Relaxed structures: CdZnW2O8

In CdZnW2O8, every Zn atom was replaced by Cu or Hg. Each began in the structure of CdZnW2O8, and the atoms and the lattice relaxed within its symmetry.

CdCuW2O8 (P2), unstable to distortion according to a learned potential, relaxed in PBEsol (Quantum ESPRESSO):
{"group": "P2", "cell": {"a": 4.802, "b": 5.876, "c": 4.972, "beta": 92.22}, "sites": [["Cd", "1c", 0.5, 0.3224, 0], ["Cu", "1d", 0.5, 0.6814, 0.5], ["O", "2e", 0.2006, 0.0947, 0.1905], ["O", "2e", 0.2184, 0.8924, 0.6938], ["O", "2e", 0.2502, 0.3738, 0.6325], ["O", "2e", 0.2597, 0.6405, 0.1706], ["W", "1a", 0, 0.8221, 0], ["W", "1b", 0, 0.1713, 0.5]]}
